Relaxed structures: CoNi2Cu2Al5

In CoNi2Cu2Al5, every Co atom was replaced by Ru, Rh, Ir or Pt. Each began in the structure of CoNi2Cu2Al5, and the atoms and the lattice relaxed within its symmetry.

CoNi2Cu2Al5 (P4mm), spin-polarized, relaxed in PBEsol (our DFT code):
{"group": "P4mm", "cell": {"a": 2.894, "c": 14.422}, "sites": [["Al", "1b", 0.5, 0.5, 0.0987], ["Al", "1b", 0.5, 0.5, 0.3101], ["Al", "1b", 0.5, 0.5, 0.5037], ["Al", "1b", 0.5, 0.5, 0.6992], ["Al", "1b", 0.5, 0.5, 0.8883], ["Co", "1a", 0, 0, 0.7962], ["Cu", "1a", 0, 0, 0.2036], ["Cu", "1a", 0, 0, 0.9945], ["Ni", "1a", 0, 0, 0.4043], ["Ni", "1a", 0, 0, 0.6014]]}

CoNi2Cu2Al5 (P4mm), spin-polarized, relaxed in vdW-DF-cx (VASP):
{"group": "P4mm", "cell": {"a": 2.902, "c": 14.483}, "sites": [["Al", "1b", 0.5, 0.5, 0.0986], ["Al", "1b", 0.5, 0.5, 0.3105], ["Al", "1b", 0.5, 0.5, 0.5038], ["Al", "1b", 0.5, 0.5, 0.699], ["Al", "1b", 0.5, 0.5, 0.8879], ["Co", "1a", 0, 0, 0.796], ["Cu", "1a", 0, 0, 0.2038], ["Cu", "1a", 0, 0, 0.9942], ["Ni", "1a", 0, 0, 0.4046], ["Ni", "1a", 0, 0, 0.6016]]}

CoNi2Cu2Al5 (P4mm), spin-polarized, relaxed in MS1 (VASP):
{"group": "P4mm", "cell": {"a": 2.923, "c": 14.21}, "sites": [["Al", "1b", 0.5, 0.5, 0.0997], ["Al", "1b", 0.5, 0.5, 0.3092], ["Al", "1b", 0.5, 0.5, 0.5032], ["Al", "1b", 0.5, 0.5, 0.6989], ["Al", "1b", 0.5, 0.5, 0.8895], ["Co", "1a", 0, 0, 0.7965], ["Cu", "1a", 0, 0, 0.2038], ["Cu", "1a", 0, 0, 0.9955], ["Ni", "1a", 0, 0, 0.4042], ["Ni", "1a", 0, 0, 0.5996]]}

CoNi2Cu2Al5 (P4mm), spin-polarized, relaxed in HSE06 (our DFT code):
{"group": "P4mm", "cell": {"a": 2.911, "c": 14.545}, "sites": [["Al", "1b", 0.5, 0.5, 0.1004], ["Al", "1b", 0.5, 0.5, 0.3132], ["Al", "1b", 0.5, 0.5, 0.5037], ["Al", "1b", 0.5, 0.5, 0.6982], ["Al", "1b", 0.5, 0.5, 0.8851], ["Co", "1a", 0, 0, 0.795], ["Cu", "1a", 0, 0, 0.2064], ["Cu", "1a", 0, 0, 0.9942], ["Ni", "1a", 0, 0, 0.4054], ["Ni", "1a", 0, 0, 0.5985]]}

RuNi2Cu2Al5 (P4mm), relaxed in PBEsol (our DFT code):
{"group": "P4mm", "cell": {"a": 2.979, "c": 14.089}, "sites": [["Al", "1b", 0.5, 0.5, 0.1025], ["Al", "1b", 0.5, 0.5, 0.3083], ["Al", "1b", 0.5, 0.5, 0.4998], ["Al", "1b", 0.5, 0.5, 0.6956], ["Al", "1b", 0.5, 0.5, 0.8942], ["Cu", "1a", 0, 0, 0.0009], ["Cu", "1a", 0, 0, 0.2054], ["Ni", "1a", 0, 0, 0.4021], ["Ni", "1a", 0, 0, 0.5942], ["Ru", "1a", 0, 0, 0.797]]}

RuNi2Cu2Al5 (P4mm), relaxed in vdW-DF-cx (VASP):
{"group": "P4mm", "cell": {"a": 2.99, "c": 14.128}, "sites": [["Al", "1b", 0.5, 0.5, 0.1025], ["Al", "1b", 0.5, 0.5, 0.3085], ["Al", "1b", 0.5, 0.5, 0.4998], ["Al", "1b", 0.5, 0.5, 0.6955], ["Al", "1b", 0.5, 0.5, 0.8941], ["Cu", "1a", 0, 0, 0.0008], ["Cu", "1a", 0, 0, 0.2054], ["Ni", "1a", 0, 0, 0.4022], ["Ni", "1a", 0, 0, 0.5942], ["Ru", "1a", 0, 0, 0.7969]]}

RhNi2Cu2Al5 (P4mm), relaxed in PBEsol (our DFT code):
{"group": "P4mm", "cell": {"a": 2.941, "c": 14.417}, "sites": [["Al", "1b", 0.5, 0.5, 0.1029], ["Al", "1b", 0.5, 0.5, 0.3086], ["Al", "1b", 0.5, 0.5, 0.4995], ["Al", "1b", 0.5, 0.5, 0.6907], ["Al", "1b", 0.5, 0.5, 0.8982], ["Cu", "1a", 0, 0, 0.002], ["Cu", "1a", 0, 0, 0.205], ["Ni", "1a", 0, 0, 0.4007], ["Ni", "1a", 0, 0, 0.5954], ["Rh", "1a", 0, 0, 0.797]]}

RhNi2Cu2Al5 (P4mm), relaxed in vdW-DF-cx (VASP):
{"group": "P4mm", "cell": {"a": 2.95, "c": 14.471}, "sites": [["Al", "1b", 0.5, 0.5, 0.1028], ["Al", "1b", 0.5, 0.5, 0.3089], ["Al", "1b", 0.5, 0.5, 0.4996], ["Al", "1b", 0.5, 0.5, 0.6905], ["Al", "1b", 0.5, 0.5, 0.898], ["Cu", "1a", 0, 0, 0.0018], ["Cu", "1a", 0, 0, 0.2052], ["Ni", "1a", 0, 0, 0.4009], ["Ni", "1a", 0, 0, 0.5955], ["Rh", "1a", 0, 0, 0.7968]]}

IrNi2Cu2Al5 (P4mm), relaxed in PBEsol (our DFT code):
{"group": "P4mm", "cell": {"a": 2.942, "c": 14.451}, "sites": [["Al", "1b", 0.5, 0.5, 0.1034], ["Al", "1b", 0.5, 0.5, 0.3083], ["Al", "1b", 0.5, 0.5, 0.4986], ["Al", "1b", 0.5, 0.5, 0.6891], ["Al", "1b", 0.5, 0.5, 0.9003], ["Cu", "1a", 0, 0, 0.0036], ["Cu", "1a", 0, 0, 0.2046], ["Ir", "1a", 0, 0, 0.7969], ["Ni", "1a", 0, 0, 0.4001], ["Ni", "1a", 0, 0, 0.5952]]}

IrNi2Cu2Al5 (P4mm), relaxed in vdW-DF-cx (VASP):
{"group": "P4mm", "cell": {"a": 2.952, "c": 14.499}, "sites": [["Al", "1b", 0.5, 0.5, 0.1033], ["Al", "1b", 0.5, 0.5, 0.3085], ["Al", "1b", 0.5, 0.5, 0.4987], ["Al", "1b", 0.5, 0.5, 0.689], ["Al", "1b", 0.5, 0.5, 0.9001], ["Cu", "1a", 0, 0, 0.0034], ["Cu", "1a", 0, 0, 0.2046], ["Ir", "1a", 0, 0, 0.7968], ["Ni", "1a", 0, 0, 0.4002], ["Ni", "1a", 0, 0, 0.5953]]}

PtNi2Cu2Al5 (P4mm), relaxed in PBEsol (our DFT code):
{"group": "P4mm", "cell": {"a": 2.924, "c": 14.858}, "sites": [["Al", "1b", 0.5, 0.5, 0.1071], ["Al", "1b", 0.5, 0.5, 0.3091], ["Al", "1b", 0.5, 0.5, 0.496], ["Al", "1b", 0.5, 0.5, 0.6836], ["Al", "1b", 0.5, 0.5, 0.9044], ["Cu", "1a", 0, 0, 0.0079], ["Cu", "1a", 0, 0, 0.2065], ["Ni", "1a", 0, 0, 0.3992], ["Ni", "1a", 0, 0, 0.59], ["Pt", "1a", 0, 0, 0.7962]]}

PtNi2Cu2Al5 (P4mm), relaxed in vdW-DF-cx (VASP):
{"group": "P4mm", "cell": {"a": 2.937, "c": 14.871}, "sites": [["Al", "1b", 0.5, 0.5, 0.1069], ["Al", "1b", 0.5, 0.5, 0.3092], ["Al", "1b", 0.5, 0.5, 0.4962], ["Al", "1b", 0.5, 0.5, 0.6838], ["Al", "1b", 0.5, 0.5, 0.904], ["Cu", "1a", 0, 0, 0.0076], ["Cu", "1a", 0, 0, 0.2064], ["Ni", "1a", 0, 0, 0.3993], ["Ni", "1a", 0, 0, 0.5903], ["Pt", "1a", 0, 0, 0.7961]]}

PtNi2Cu2Al5 (P4mm), relaxed in r2SCAN-L (VASP):
{"group": "P4mm", "cell": {"a": 2.926, "c": 14.972}, "sites": [["Al", "1b", 0.5, 0.5, 0.1077], ["Al", "1b", 0.5, 0.5, 0.3094], ["Al", "1b", 0.5, 0.5, 0.4955], ["Al", "1b", 0.5, 0.5, 0.6824], ["Al", "1b", 0.5, 0.5, 0.9052], ["Cu", "1a", 0, 0, 0.0085], ["Cu", "1a", 0, 0, 0.207], ["Ni", "1a", 0, 0, 0.3991], ["Ni", "1a", 0, 0, 0.5892], ["Pt", "1a", 0, 0, 0.7961]]}

PtNi2Cu2Al5 (P4mm), relaxed in MS1 (VASP):
{"group": "P4mm", "cell": {"a": 2.931, "c": 14.787}, "sites": [["Al", "1b", 0.5, 0.5, 0.1063], ["Al", "1b", 0.5, 0.5, 0.3088], ["Al", "1b", 0.5, 0.5, 0.4966], ["Al", "1b", 0.5, 0.5, 0.6849], ["Al", "1b", 0.5, 0.5, 0.9034], ["Cu", "1a", 0, 0, 0.007], ["Cu", "1a", 0, 0, 0.2058], ["Ni", "1a", 0, 0, 0.3998], ["Ni", "1a", 0, 0, 0.5909], ["Pt", "1a", 0, 0, 0.7963]]}

PtNi2Cu2Al5 (P4mm), relaxed in HSE06 (our DFT code):
{"group": "P4mm", "cell": {"a": 2.92, "c": 15.104}, "sites": [["Al", "1b", 0.5, 0.5, 0.1072], ["Al", "1b", 0.5, 0.5, 0.3124], ["Al", "1b", 0.5, 0.5, 0.4974], ["Al", "1b", 0.5, 0.5, 0.6827], ["Al", "1b", 0.5, 0.5, 0.9007], ["Cu", "1a", 0, 0, 0.0062], ["Cu", "1a", 0, 0, 0.2078], ["Ni", "1a", 0, 0, 0.4003], ["Ni", "1a", 0, 0, 0.5901], ["Pt", "1a", 0, 0, 0.7953]]}
